Relaxed structures: Ni5Si

A uniaxial stress strained Ni5Si along [11-20]. Positive strain is tensile. The atoms and the rest of the lattice relaxed, so that the only stress is the imposed one.

Ni5Si (P-62m), +0.75% uniaxial strain along [11-20], relaxed in r2SCAN (VASP):
{"group": "Amm2", "cell": {"a": 3.993, "b": 7.325, "c": 4.276}, "sites": [["Ni", "2b", 0.5, 0, 0.67], ["Ni", "4d", 0, 0.1671, 0.4985], ["Ni", "4e", 0.5, 0.1659, 0.1672], ["Si", "2a", 0, 0, 0.9986]]}

Ni5Si (P-62m), +0.75% uniaxial strain along [11-20], relaxed in PBEsol (VASP):
{"group": "Amm2", "cell": {"a": 3.983, "b": 7.316, "c": 4.27}, "sites": [["Ni", "2b", 0.5, 0, 0.6691], ["Ni", "4d", 0, 0.1671, 0.4986], ["Ni", "4e", 0.5, 0.1663, 0.1674], ["Si", "2a", 0, 0, 0.9988]]}

Ni5Si (P-62m), +1.5% uniaxial strain along [11-20], relaxed in r2SCAN (VASP):
{"group": "Amm2", "cell": {"a": 3.987, "b": 7.301, "c": 4.308}, "sites": [["Ni", "2b", 0.5, 0, 0.6717], ["Ni", "4d", 0, 0.1675, 0.4971], ["Ni", "4e", 0.5, 0.1659, 0.1683], ["Si", "2a", 0, 0, 0.9975]]}

Ni5Si (P-62m), +1.5% uniaxial strain along [11-20], relaxed in PBEsol (VASP):
{"group": "Amm2", "cell": {"a": 3.976, "b": 7.293, "c": 4.302}, "sites": [["Ni", "2b", 0.5, 0, 0.6706], ["Ni", "4d", 0, 0.1675, 0.4974], ["Ni", "4e", 0.5, 0.1663, 0.1685], ["Si", "2a", 0, 0, 0.9976]]}

Ni5Si (P-62m), +2.25% uniaxial strain along [11-20], relaxed in r2SCAN (VASP):
{"group": "Amm2", "cell": {"a": 3.979, "b": 7.28, "c": 4.339}, "sites": [["Ni", "2b", 0.5, 0, 0.6733], ["Ni", "4d", 0, 0.1679, 0.4958], ["Ni", "4e", 0.5, 0.166, 0.1693], ["Si", "2a", 0, 0, 0.9964]]}

Ni5Si (P-62m), +2.25% uniaxial strain along [11-20], relaxed in PBEsol (VASP):
{"group": "Amm2", "cell": {"a": 3.969, "b": 7.273, "c": 4.334}, "sites": [["Ni", "2b", 0.5, 0, 0.6719], ["Ni", "4d", 0, 0.1679, 0.4963], ["Ni", "4e", 0.5, 0.1663, 0.1693], ["Si", "2a", 0, 0, 0.9967]]}

Ni5Si (P-62m), +2.25% uniaxial strain along [11-20], other dimensions held, relaxed in r2SCAN (VASP):
{"group": "Amm2", "cell": {"a": 3.999, "b": 7.351, "c": 4.339}, "sites": [["Ni", "2b", 0.5, 0, 0.672], ["Ni", "4d", 0, 0.1676, 0.4971], ["Ni", "4e", 0.5, 0.1658, 0.1682], ["Si", "2a", 0, 0, 0.9975]]}

Ni5Si (P-62m), +2.25% uniaxial strain along [11-20], other dimensions held, relaxed in PBEsol (VASP):
{"group": "Amm2", "cell": {"a": 3.989, "b": 7.341, "c": 4.334}, "sites": [["Ni", "2b", 0.5, 0, 0.6709], ["Ni", "4d", 0, 0.1676, 0.4973], ["Ni", "4e", 0.5, 0.1662, 0.1684], ["Si", "2a", 0, 0, 0.9976]]}
